Relaxed structures: As2Se3

One point defect at a time was put into a sheet of As2Se3: Se-on-As antisite; As-on-Se antisite (site 1 of 2). The perfect cell has 30 atoms. Its lattice was held, and the atoms relaxed.

A neutral Se-on-As antisite in a sheet of As2Se3, 30-atom cell, spin-polarized, relaxed in PBEsol:
30
Lattice="12.4498 0 0 0 12.0079 0 0 0 16.2472" pbc="T T F"
Se 2.228 10.064 6.541
Se 10.445 10.113 6.595
Se 2.233 4.831 6.72
Se 10.494 4.847 6.676
Se 6.33 10.109 6.657
Se 6.188 4.82 6.803
Se 3.656 3.069 7.436
As 3.745 11.793 7.392
As 12.022 11.825 7.366
As 7.802 3.136 7.511
As 12.043 3.128 7.484
As 7.856 11.847 7.487
Se 0.283 7.398 7.607
Se 4.343 7.471 7.711
Se 8.495 7.462 7.668
Se 2.23 1.396 8.505
Se 10.606 1.453 8.547
Se 6.386 1.462 8.617
As 1.726 9.095 8.655
As 9.967 9.125 8.705
As 9.949 5.819 8.778
As 5.797 9.133 8.766
As 1.73 5.798 8.875
As 5.734 5.828 8.956
Se 0.198 10.868 9.454
Se 4.234 10.87 9.533
Se 0.142 4.077 9.607
Se 8.413 4.098 9.607
Se 8.439 10.846 9.568
Se 4.209 4.285 9.881

A neutral As-on-Se antisite (site 1 of 2) in a sheet of As2Se3, 30-atom cell, spin-polarized, relaxed in PBEsol:
30
Lattice="12.4498 0 0 0 12.0079 0 0 0 16.2472" pbc="T T F"
Se 10.442 4.823 6.535
Se 2.182 4.89 6.68
Se 6.349 4.853 6.696
Se 10.491 10.046 6.674
Se 2.231 10.113 6.656
Se 6.329 10.094 6.714
As 12.009 3.106 7.365
As 12.026 11.814 7.423
As 7.877 3.095 7.459
As 3.697 3.155 7.474
As 3.723 11.849 7.525
As 7.908 11.81 7.506
Se 0.158 7.506 7.666
Se 4.386 7.471 7.711
Se 8.544 7.472 7.764
Se 10.573 1.449 8.507
Se 2.219 1.519 8.578
Se 6.442 1.455 8.593
As 10.055 5.699 8.701
As 1.551 5.823 8.797
As 5.811 5.804 8.812
As 1.655 9.128 8.75
As 5.803 9.134 8.823
As 10.012 9.129 8.817
As 12.349 4.123 9.534
Se 0.134 10.886 9.547
Se 8.483 4.024 9.564
Se 4.252 4.081 9.595
Se 4.232 10.857 9.629
Se 8.449 10.852 9.614
